Relaxed structures: SiC

In SiC at 2.5 GPa, every Si atom was replaced by Ge or Sn. Each began in the structure of SiC, and the atoms and the lattice relaxed at 2.5 GPa within its symmetry.

SiC (P21/m), at 2.5 GPa, relaxed in r2SCAN (VASP):
{"group": "P2_1/m", "cell": {"a": 4.34, "b": 2.915, "c": 6.599, "beta": 90.02}, "sites": [["C", "2e", 0.1031, 0.75, 0.4943], ["C", "2e", 0.3286, 0.75, 0.3112], ["Si", "2e", 0.2021, 0.75, 0.0311], ["Si", "2e", 0.4058, 0.75, 0.7067]]}

SiC (P21/m), at 2.5 GPa, relaxed in PBEsol (VASP):
{"group": "P2_1/m", "cell": {"a": 4.336, "b": 2.852, "c": 6.661, "beta": 90.38}, "sites": [["C", "2e", 0.099, 0.25, 0.5078], ["C", "2e", 0.3247, 0.25, 0.6863], ["Si", "2e", 0.2151, 0.25, 0.968], ["Si", "2e", 0.4008, 0.25, 0.296]]}

GeC (P21/m), at 2.5 GPa, relaxed in r2SCAN (VASP):
{"group": "P2_1/m", "cell": {"a": 4.485, "b": 3.037, "c": 6.96, "beta": 92.3}, "sites": [["C", "2e", 0.0998, 0.25, 0.5114], ["C", "2e", 0.3217, 0.25, 0.6815], ["Ge", "2e", 0.2023, 0.25, 0.9684], ["Ge", "2e", 0.4016, 0.25, 0.2998]]}

GeC (P21/m), at 2.5 GPa, relaxed in PBEsol (VASP):
{"group": "P2_1/m", "cell": {"a": 4.507, "b": 2.948, "c": 7.039, "beta": 93.27}, "sites": [["C", "2e", 0.0943, 0.25, 0.5122], ["C", "2e", 0.3228, 0.25, 0.6757], ["Ge", "2e", 0.2168, 0.25, 0.9632], ["Ge", "2e", 0.3945, 0.25, 0.3021]]}

SnC (P21/m), at 2.5 GPa, relaxed in r2SCAN (VASP):
{"group": "P2_1/m", "cell": {"a": 4.605, "b": 3.11, "c": 9.142, "beta": 102.99}, "sites": [["C", "2e", 0.1076, 0.25, 0.5146], ["C", "2e", 0.338, 0.25, 0.6481], ["Sn", "2e", 0.2054, 0.25, 0.8857], ["Sn", "2e", 0.3185, 0.25, 0.3121]]}

SnC (P21/m), at 2.5 GPa, relaxed in PBEsol (VASP):
{"group": "P2_1/m", "cell": {"a": 4.622, "b": 3.064, "c": 8.952, "beta": 102.74}, "sites": [["C", "2e", 0.1004, 0.25, 0.5151], ["C", "2e", 0.336, 0.25, 0.6484], ["Sn", "2e", 0.2111, 0.25, 0.892], ["Sn", "2e", 0.3187, 0.25, 0.3086]]}
